Orthorhombic PbPtS4 from first principles

This crystal was built from PbRuO4 (Cmmm; itself made from RuO2 by substitution) by replacing O by S, then replacing Ru by Pt.

Method
We optimised the atoms and lattice with plane-wave PBEsol in VASP, keeping the symmetry. We then ran r2SCAN (GPAW) on the result. For comparison we relaxed it with the machine-learned potential MACE-MPA-0.

Computing times, on virtual CPUs of a shared server
Method | k-points | One run
PBEsol (VASP) | 6×6×9 | not given
r2SCAN (GPAW) | 6×6×9 | 3.7 min on 6 CPUs
MACE-MPA-0 | n/a | under 1 s on 1 CPU
One run is the wall time to compute the 6-atom cell from scratch, at fixed geometry with those k-points, plus any analysis of its bands, orbitals and charges, which differs between methods.

A machine-learned potential finds that this structure, once disturbed, distorts and gains at least 178 meV per atom. The density of states is a broadened average over interpolated bands, and can be 20% or more from the value at the Fermi level itself. The formation energy's elemental references include the S8 molecule.

Structure
data_PbPtS4
_symmetry_space_group_name_H-M 'Cmmm'
_symmetry_Int_Tables_number 65
_cell_length_a 8.249
_cell_length_b 8.387
_cell_length_c 3.865
_cell_angle_alpha 90
_cell_angle_beta 90
_cell_angle_gamma 90
loop_
_atom_site_label
_atom_site_fract_x
_atom_site_fract_y
_atom_site_fract_z
S1 0 0.1681 0.5
S2 0.2855 0 0
Pt1 0 0 0
Pb1 0 0.5 0.5

Stability
At 0 K, MACE-MPA-0 finds it unstable, with imaginary vibration at the zone centre (down to 45i cm⁻¹). In PBEsol it is unstable against its elements.

Properties
Property | Method and value
Formation energy (eV/atom) | PBEsol gives 0.035, MACE-MPA-0 gives 0.021
Volume per atom (Å³) | PBEsol gives 22.28, MACE-MPA-0 gives 23.46
Density of states at E_F (states/eV per atom) | PBEsol gives 0.79, r2SCAN gives 0.65

It has no band gap in PBEsol, and the states at the Fermi level are mainly S p.